Relaxed structures: ZrTa6C7

Biaxial strain was applied to ZrTa6C7 in the (0001) plane. Positive strain is tensile. Indices refer to the conventional cell of the ordered crystal (R-3m). On the cubic axes of the simpler crystal in which Zr and Ta aren't told apart, (0001) is of the type {111}. The atoms and the rest of the lattice relaxed, so that the only stress is the imposed one.

ZrTa6C7 (R-3m), -1.5% biaxial strain in the (0001) plane, relaxed in PBEsol:
{"group": "R-3m", "cell": {"a": 3.112, "c": 54.799}, "sites": [["C", "3b", 0, 0, 0.5], ["C", "6c", 0, 0, 0.0726], ["C", "6c", 0, 0, 0.2137], ["C", "6c", 0, 0, 0.3592], ["Ta", "6c", 0, 0, 0.1431], ["Ta", "6c", 0, 0, 0.2844], ["Ta", "6c", 0, 0, 0.4294], ["Zr", "3a", 0, 0, 0]]}

ZrTa6C7 (R-3m), -0.75% biaxial strain in the (0001) plane, relaxed in PBEsol:
{"group": "R-3m", "cell": {"a": 3.136, "c": 54.504}, "sites": [["C", "3b", 0, 0, 0.5], ["C", "6c", 0, 0, 0.0726], ["C", "6c", 0, 0, 0.2137], ["C", "6c", 0, 0, 0.3592], ["Ta", "6c", 0, 0, 0.1431], ["Ta", "6c", 0, 0, 0.2843], ["Ta", "6c", 0, 0, 0.4294], ["Zr", "3a", 0, 0, 0]]}

ZrTa6C7 (R-3m), +0.75% biaxial strain in the (0001) plane, relaxed in PBEsol:
{"group": "R-3m", "cell": {"a": 3.183, "c": 53.93}, "sites": [["C", "3b", 0, 0, 0.5], ["C", "6c", 0, 0, 0.0727], ["C", "6c", 0, 0, 0.2137], ["C", "6c", 0, 0, 0.3592], ["Ta", "6c", 0, 0, 0.1432], ["Ta", "6c", 0, 0, 0.2842], ["Ta", "6c", 0, 0, 0.4293], ["Zr", "3a", 0, 0, 0]]}

ZrTa6C7 (R-3m), +1.5% biaxial strain in the (0001) plane, relaxed in PBEsol:
{"group": "R-3m", "cell": {"a": 3.207, "c": 53.649}, "sites": [["C", "3b", 0, 0, 0.5], ["C", "6c", 0, 0, 0.0727], ["C", "6c", 0, 0, 0.2137], ["C", "6c", 0, 0, 0.3592], ["Ta", "6c", 0, 0, 0.1432], ["Ta", "6c", 0, 0, 0.2842], ["Ta", "6c", 0, 0, 0.4293], ["Zr", "3a", 0, 0, 0]]}

ZrTa6C7 (R-3m), +1.5% biaxial strain in the (0001) plane, other dimensions held, relaxed in PBEsol:
{"group": "R-3m", "cell": {"a": 3.207, "c": 54.215}, "sites": [["C", "3b", 0, 0, 0.5], ["C", "6c", 0, 0, 0.0727], ["C", "6c", 0, 0, 0.2136], ["C", "6c", 0, 0, 0.3593], ["Ta", "6c", 0, 0, 0.1432], ["Ta", "6c", 0, 0, 0.2842], ["Ta", "6c", 0, 0, 0.4293], ["Zr", "3a", 0, 0, 0]]}
